Relaxed structures: LiBa2AlS4

In LiBa2AlS4, one S atom in 16 (site 1 of 3) was replaced by P, Cl or Br. All runs used one cell of 32 atoms, in which the atoms and the lattice relaxed.

LiBa2AlS4 (P21/m), relaxed in r2SCAN:
{"group": "P2_1/m", "cell": {"a": 7.236, "b": 6.989, "c": 8.249, "beta": 106.52}, "sites": [["Al", "2e", 0.2203, 0.25, 0.8028], ["Ba", "2e", 0.2398, 0.75, 0.0592], ["Ba", "2e", 0.2586, 0.75, 0.5645], ["Li", "2e", 0.2161, 0.25, 0.305], ["S", "2e", 0.3903, 0.25, 0.0796], ["S", "2e", 0.3994, 0.25, 0.6162], ["S", "4f", 0.0137, 0.0035, 0.7468]]}

LiBa2AlS4 (P21/m), relaxed in PBEsol:
{"group": "P2_1/m", "cell": {"a": 7.151, "b": 6.884, "c": 8.164, "beta": 106.59}, "sites": [["Al", "2e", 0.2234, 0.25, 0.8037], ["Ba", "2e", 0.2378, 0.75, 0.0592], ["Ba", "2e", 0.2559, 0.75, 0.5635], ["Li", "2e", 0.2222, 0.25, 0.3061], ["S", "2e", 0.396, 0.25, 0.0831], ["S", "2e", 0.4037, 0.25, 0.6153], ["S", "4f", 0.0123, 0.0016, 0.7465]]}

LiBa2AlS4 (P21/m), relaxed in r2SCAN+D3(BJ)-ATM:
{"group": "P2_1/m", "cell": {"a": 7.208, "b": 6.945, "c": 8.206, "beta": 106.53}, "sites": [["Al", "2e", 0.2201, 0.25, 0.8027], ["Ba", "2e", 0.2399, 0.75, 0.0595], ["Ba", "2e", 0.2592, 0.75, 0.5645], ["Li", "2e", 0.2173, 0.25, 0.3052], ["S", "2e", 0.3908, 0.25, 0.0805], ["S", "2e", 0.3995, 0.25, 0.6156], ["S", "4f", 0.013, 0.0029, 0.7465]]}

P substituting for S (site 1 of 3) in LiBa2AlS4 (P21/m), 1 in 16, spin-polarized, relaxed in r2SCAN:
32
Lattice="-4.8621 0 -7.9438 7.2294 7.0074 -0.0129 7.2294 -7.0074 -0.0129" pbc="T T T"
Ba 3.924 -5.33 -7.495
Ba 3.924 1.826 -7.495
S -2.235 -1.752 -7.332
P 5.022 -1.752 -7.273
Al 7.523 1.73 -6.393
Al 0.293 1.774 -6.38
S 1.654 -3.548 -5.943
S 1.654 0.044 -5.943
S 8.9 0.019 -5.946
S 1.671 3.485 -5.933
Li 3.167 -1.752 -5.456
Li 3.207 5.256 -5.534
S 5.783 -5.235 -4.926
S 5.783 1.731 -4.926
Ba -0.538 -1.752 -4.506
Ba 6.721 -1.752 -4.466
Ba 10.131 1.745 -3.487
Ba 2.902 1.758 -3.474
S 3.807 5.256 -3.105
S 3.815 -1.752 -3.028
Li 6.386 -5.257 -2.45
Li 6.386 1.754 -2.45
S 7.935 3.533 -2.059
S 7.946 -3.495 -2.019
S 0.706 -0.029 -2.046
S 7.946 -0.008 -2.019
Al 2.07 -1.752 -1.586
Al 9.314 -1.752 -1.615
S 11.81 1.703 -0.642
S 4.581 1.801 -0.629
Ba 5.69 -1.752 -0.462
Ba 5.67 5.256 -0.498

P substituting for S (site 1 of 3) in LiBa2AlS4 (P21/m), 1 in 16, spin-polarized, relaxed in PBEsol:
32
Lattice="-4.7998 0 -7.8561 7.1456 6.8929 -0.0181 7.1456 -6.8929 -0.0181" pbc="T T T"
Ba 3.871 -5.226 -7.419
Ba 3.871 1.779 -7.419
S -2.164 -1.723 -7.226
P 5.006 -1.723 -7.171
Al 7.418 1.692 -6.338
Al 0.272 1.755 -6.32
S 1.642 -3.478 -5.883
S 1.642 0.032 -5.883
S 8.816 0.003 -5.887
S 1.67 3.444 -5.869
Li 3.224 5.17 -5.477
Li 3.172 -1.723 -5.392
S 5.686 -5.135 -4.87
S 5.686 1.689 -4.87
Ba -0.509 -1.723 -4.449
Ba 6.664 -1.723 -4.415
Ba 9.996 1.714 -3.467
Ba 2.851 1.733 -3.449
S 3.798 5.17 -3.083
S 3.807 -1.723 -3.004
Li 6.269 -5.172 -2.434
Li 6.269 1.726 -2.434
S 7.844 -3.451 -2.005
S 0.692 -0.013 -2.027
S 7.844 0.005 -2.005
S 7.837 3.459 -2.045
Al 2.067 -1.723 -1.561
Al 9.233 -1.723 -1.591
S 11.636 1.651 -0.671
S 4.491 1.796 -0.653
Ba 5.642 -1.723 -0.463
Ba 5.617 5.17 -0.498

P substituting for S (site 1 of 3) in LiBa2AlS4 (P21/m), 1 in 16, spin-polarized, relaxed in r2SCAN+D3(BJ)-ATM:
32
Lattice="-4.8468 0 -7.904 7.2034 6.9614 -0.0109 7.2034 -6.9614 -0.0109" pbc="T T T"
Ba 3.911 -5.29 -7.452
Ba 3.911 1.809 -7.452
S -2.227 -1.74 -7.288
P 5.004 -1.74 -7.228
Al 7.495 1.719 -6.358
Al 0.292 1.761 -6.348
S 1.651 -3.52 -5.91
S 1.651 0.039 -5.91
S 8.87 0.014 -5.913
S 1.666 3.467 -5.902
Li 3.203 5.221 -5.507
Li 3.161 -1.74 -5.426
S 5.761 -5.202 -4.893
S 5.761 1.721 -4.893
Ba -0.541 -1.74 -4.483
Ba 6.693 -1.74 -4.439
Ba 2.894 1.746 -3.455
Ba 10.098 1.734 -3.466
S 3.794 5.221 -3.092
S 3.802 -1.74 -3.016
Li 6.354 -5.222 -2.434
Li 6.354 1.742 -2.434
S 7.912 -3.477 -2.007
S 0.698 -0.024 -2.037
S 7.912 -0.004 -2.007
S 7.901 3.504 -2.048
Al 2.06 -1.74 -1.577
Al 9.28 -1.74 -1.603
S 11.764 1.695 -0.643
S 4.561 1.786 -0.633
Ba 5.666 -1.74 -0.462
Ba 5.65 5.221 -0.497

Cl substituting for S (site 1 of 3) in LiBa2AlS4 (P21/m), 1 in 16, relaxed in r2SCAN:
32
Lattice="-4.9331 0 -7.9058 7.2754 6.9816 0.0235 7.2754 -6.9816 0.0235" pbc="T T T"
Ba 3.967 -5.402 -7.394
Ba 3.967 1.911 -7.394
S -2.323 -1.745 -7.277
Cl 4.976 -1.745 -7.321
Al 7.575 1.729 -6.31
Al 0.3 1.761 -6.334
S 1.693 -3.537 -5.932
S 1.693 0.046 -5.932
S 1.637 3.494 -5.864
S 8.913 -0.003 -5.841
Li 3.189 5.236 -5.468
Li 3.024 -1.745 -5.261
S 5.839 -5.203 -4.839
S 5.839 1.712 -4.839
Ba -0.559 -1.745 -4.492
Ba 6.728 -1.745 -4.375
Ba 2.918 1.735 -3.427
Ba 10.193 1.756 -3.404
S 3.811 -1.745 -3.011
S 3.823 5.236 -3.031
Li 6.413 -5.246 -2.384
Li 6.413 1.756 -2.384
S 0.686 -0.034 -2.033
S 7.961 3.525 -2.009
S 7.985 -3.485 -1.898
S 7.985 -0.006 -1.898
Al 9.309 -1.745 -1.703
Al 2.05 -1.745 -1.574
S 11.901 1.687 -0.586
S 4.626 1.804 -0.61
Ba 5.717 5.236 -0.474
Ba 5.632 -1.745 -0.442

Cl substituting for S (site 1 of 3) in LiBa2AlS4 (P21/m), 1 in 16, relaxed in PBEsol:
32
Lattice="-4.8665 0 -7.8111 7.1839 6.8791 0.0191 7.1839 -6.8791 0.0191" pbc="T T T"
Ba 3.905 -5.329 -7.31
Ba 3.905 1.89 -7.31
S -2.26 -1.72 -7.165
Cl 4.934 -1.72 -7.195
Al 0.28 1.736 -6.268
Al 7.463 1.704 -6.249
S 1.686 -3.474 -5.866
S 1.686 0.034 -5.866
S 8.811 -0.018 -5.771
S 1.628 3.457 -5.79
Li 3.193 5.159 -5.39
Li 3.071 -1.72 -5.25
S 5.734 -5.12 -4.778
S 5.734 1.681 -4.778
Ba -0.523 -1.72 -4.435
Ba 6.667 -1.72 -4.311
Ba 2.864 1.707 -3.396
Ba 10.048 1.732 -3.377
S 3.799 -1.72 -2.992
S 3.817 5.159 -3.001
Li 6.292 -5.168 -2.368
Li 6.292 1.728 -2.368
S 0.664 -0.023 -2.014
S 7.847 3.462 -1.995
S 7.874 -3.45 -1.873
S 7.874 0.01 -1.873
Al 9.214 -1.72 -1.673
Al 2.046 -1.72 -1.554
S 11.716 1.653 -0.614
S 4.532 1.787 -0.633
Ba 5.654 5.159 -0.467
Ba 5.571 -1.72 -0.441

Cl substituting for S (site 1 of 3) in LiBa2AlS4 (P21/m), 1 in 16, relaxed in r2SCAN+D3(BJ)-ATM:
32
Lattice="-4.9145 0 -7.8627 7.2448 6.9386 0.0254 7.2448 -6.9386 0.0254" pbc="T T T"
Ba 3.948 -5.365 -7.349
Cl 4.943 -1.735 -7.254
Ba 3.948 1.896 -7.349
S -2.312 -1.735 -7.231
Al 7.542 1.717 -6.272
Al 0.298 1.752 -6.298
S 1.688 -3.51 -5.899
S 1.688 0.041 -5.899
S 8.88 -0.007 -5.801
S 1.636 3.476 -5.826
Li 3.185 5.204 -5.432
Li 3.041 -1.735 -5.262
S 5.81 -5.165 -4.805
S 5.81 1.696 -4.805
Ba -0.556 -1.735 -4.467
Ba 6.695 -1.735 -4.349
Ba 2.908 1.723 -3.407
Ba 10.152 1.747 -3.381
S 3.793 -1.735 -3.005
S 3.81 5.204 -3.013
Li 6.378 -5.214 -2.37
Li 6.378 1.745 -2.37
S 0.675 -0.029 -2.022
S 7.92 3.499 -1.996
S 7.945 -3.468 -1.883
S 7.945 -0.001 -1.883
Al 9.268 -1.735 -1.687
Al 2.04 -1.735 -1.567
S 11.848 1.671 -0.586
S 4.604 1.799 -0.612
Ba 5.687 5.204 -0.467
Ba 5.605 -1.735 -0.443

Br substituting for S (site 1 of 3) in LiBa2AlS4 (P21/m), 1 in 16, relaxed in r2SCAN:
32
Lattice="-4.9398 0 -7.9392 7.2838 6.982 0.0245 7.2838 -6.982 0.0245" pbc="T T T"
Ba 3.971 -5.394 -7.425
Ba 3.971 1.903 -7.425
S -2.322 -1.745 -7.311
Br 4.941 -1.745 -7.227
Al 0.296 1.762 -6.359
Al 7.58 1.729 -6.335
S 1.687 -3.537 -5.954
S 1.687 0.046 -5.954
S 8.924 0 -5.867
S 1.64 3.491 -5.892
Li 3.197 5.236 -5.51
Li 3.006 -1.745 -5.242
S 5.844 -5.22 -4.861
S 5.844 1.729 -4.861
Ba -0.559 -1.745 -4.514
Ba 6.743 -1.745 -4.382
Ba 2.924 1.725 -3.449
Ba 10.207 1.766 -3.424
S 3.842 5.236 -3.074
S 3.818 -1.745 -3.006
Li 6.419 -5.255 -2.4
Li 6.419 1.764 -2.4
S 0.693 -0.033 -2.038
S 7.977 3.524 -2.013
S 7.995 -3.49 -1.923
S 7.995 -0.001 -1.923
Al 9.313 -1.745 -1.796
Al 2.058 -1.745 -1.573
S 11.92 1.69 -0.583
S 4.636 1.801 -0.608
Ba 5.735 5.236 -0.479
Ba 5.649 -1.745 -0.438

Br substituting for S (site 1 of 3) in LiBa2AlS4 (P21/m), 1 in 16, relaxed in PBEsol:
32
Lattice="-4.8693 0 -7.8458 7.1913 6.878 0.0171 7.1913 -6.878 0.0171" pbc="T T T"
Ba 3.912 -5.316 -7.348
Ba 3.912 1.877 -7.348
S -2.253 -1.72 -7.199
Br 4.907 -1.72 -7.129
Al 0.277 1.738 -6.297
Al 7.468 1.701 -6.28
S 1.683 -3.475 -5.892
S 1.683 0.036 -5.892
S 8.824 -0.016 -5.805
S 1.633 3.455 -5.822
Li 3.203 5.159 -5.437
Li 3.024 -1.72 -5.194
S 5.74 -5.136 -4.806
S 5.74 1.697 -4.806
Ba -0.524 -1.72 -4.459
Ba 6.681 -1.72 -4.327
Ba 2.871 1.702 -3.419
Ba 10.062 1.737 -3.402
S 3.813 -1.72 -2.979
S 3.838 5.159 -3.049
Li 6.298 -5.177 -2.388
Li 6.298 1.738 -2.388
S 0.675 -0.022 -2.022
S 7.866 3.461 -2.004
S 7.883 -3.454 -1.904
S 7.883 0.015 -1.904
Al 9.22 -1.72 -1.77
Al 2.055 -1.72 -1.55
S 11.734 1.653 -0.617
S 4.542 1.786 -0.634
Ba 5.673 5.159 -0.478
Ba 5.594 -1.72 -0.438

Br substituting for S (site 1 of 3) in LiBa2AlS4 (P21/m), 1 in 16, relaxed in r2SCAN+D3(BJ)-ATM:
32
Lattice="-4.9179 0 -7.8966 7.2531 6.9385 0.0234 7.2531 -6.9385 0.0234" pbc="T T T"
Ba 3.954 -5.356 -7.385
Ba 3.954 1.887 -7.385
S -2.307 -1.735 -7.265
Br 4.92 -1.735 -7.18
Al 7.549 1.716 -6.303
Al 0.295 1.754 -6.326
S 1.683 -3.512 -5.923
S 1.683 0.042 -5.923
S 1.641 3.474 -5.857
S 8.894 -0.004 -5.833
Li 3.194 5.204 -5.478
Li 3.006 -1.735 -5.222
S 5.817 -5.179 -4.832
S 5.817 1.709 -4.832
Ba -0.557 -1.735 -4.492
Ba 6.712 -1.735 -4.36
Ba 2.916 1.715 -3.429
Ba 10.169 1.754 -3.405
S 3.83 5.204 -3.061
S 3.805 -1.735 -2.995
Li 6.385 -5.223 -2.391
Li 6.385 1.754 -2.391
S 0.685 -0.029 -2.03
S 7.938 3.498 -2.006
S 7.956 -3.473 -1.913
S 7.956 0.004 -1.913
Al 9.275 -1.735 -1.784
Al 2.048 -1.735 -1.565
S 11.866 1.671 -0.589
S 4.613 1.799 -0.613
Ba 5.707 5.204 -0.477
Ba 5.626 -1.735 -0.44
